Relaxed structures: HfZrN2

Films of HfZrN2 with (11-20) faces were cut to different thicknesses. Each has the bulk's composition, and bare surfaces. The in-plane lattice was held at the bulk's, and all atoms relaxed.

HfZrN2 (P-6m2), relaxed in LDA (Quantum ESPRESSO):
{"group": "P-6m2", "cell": {"a": 3.122, "c": 5.38}, "sites": [["Hf", "1d", "1/3", "2/3", 0.5], ["N", "2i", "2/3", "1/3", 0.2536], ["Zr", "1a", 0, 0, 0]]}

The (11-20) surface of HfZrN2 (P-6m2), 4.7 Å film, relaxed in LDA (Quantum ESPRESSO):
12
Lattice="5.3804 0 0 0 5.4074 0 0 0 16.1222" pbc="T T F"
Hf 2.69 0.631 6.612
Zr 0 2.969 6.554
N 1.349 4.508 6.619
N 4.031 4.508 6.619
Zr 0 0.059 8.061
N 1.355 1.807 8.061
N 4.026 1.807 8.061
Hf 2.69 3.54 8.061
Hf 2.69 0.631 9.511
N 1.349 4.508 9.504
N 4.031 4.508 9.504
Zr 0 2.969 9.568

The (11-20) surface of HfZrN2 (P-6m2), 6.2 Å film, relaxed in LDA (Quantum ESPRESSO):
16
Lattice="5.3804 0 0 0 5.4074 0 0 0 17.6834" pbc="T T F"
Zr 0 2.968 6.508
Hf 2.69 0.66 6.628
N 1.344 4.507 6.676
N 4.037 4.507 6.676
N 1.354 1.801 7.935
N 4.027 1.801 7.935
Zr 0 0.038 8.096
Hf 2.69 3.545 8.053
Hf 2.69 0.842 9.63
Zr 0 2.742 9.587
N 1.354 4.504 9.748
N 4.027 4.504 9.748
N 1.344 1.803 11.007
N 4.037 1.803 11.007
Hf 2.69 3.363 11.056
Zr 0 0.264 11.175

The (11-20) surface of HfZrN2 (P-6m2), 7.8 Å film, relaxed in LDA (Quantum ESPRESSO):
20
Lattice="5.3804 0 0 0 5.4074 0 0 0 19.2445" pbc="T T F"
Zr 0 2.961 6.508
Hf 2.69 0.665 6.624
N 1.343 4.509 6.655
N 4.037 4.509 6.655
N 1.354 1.803 7.981
N 4.027 1.803 7.981
Zr 0 0.027 8.07
Hf 2.69 3.568 8.055
Hf 2.69 0.865 9.622
Zr 0 2.718 9.622
N 1.365 4.499 9.622
N 4.015 4.499 9.622
Zr 0 0.027 11.175
Hf 2.69 3.568 11.189
N 1.354 1.803 11.263
N 4.027 1.803 11.263
Hf 2.69 0.665 12.621
N 1.343 4.509 12.59
N 4.037 4.509 12.59
Zr 0 2.961 12.737

The (11-20) surface of HfZrN2 (P-6m2), 9.4 Å film, relaxed in LDA (Quantum ESPRESSO):
24
Lattice="5.3804 0 0 0 5.4074 0 0 0 20.8056" pbc="T T F"
Zr 0 2.961 6.502
Hf 2.69 0.668 6.615
N 1.343 4.512 6.662
N 4.038 4.512 6.662
N 1.356 1.801 7.976
N 4.024 1.801 7.976
Zr 0 0.021 8.076
Hf 2.69 3.575 8.054
Hf 2.69 0.881 9.614
Zr 0 2.71 9.591
N 1.364 4.502 9.658
N 4.016 4.502 9.658
N 1.364 1.798 11.147
N 4.016 1.798 11.147
Zr 0 0.007 11.215
Hf 2.69 3.585 11.192
Zr 0 2.724 12.729
Hf 2.69 0.871 12.752
N 1.356 4.505 12.83
N 4.024 4.505 12.83
N 1.343 1.808 14.144
N 4.038 1.808 14.144
Hf 2.69 3.371 14.191
Zr 0 0.257 14.303
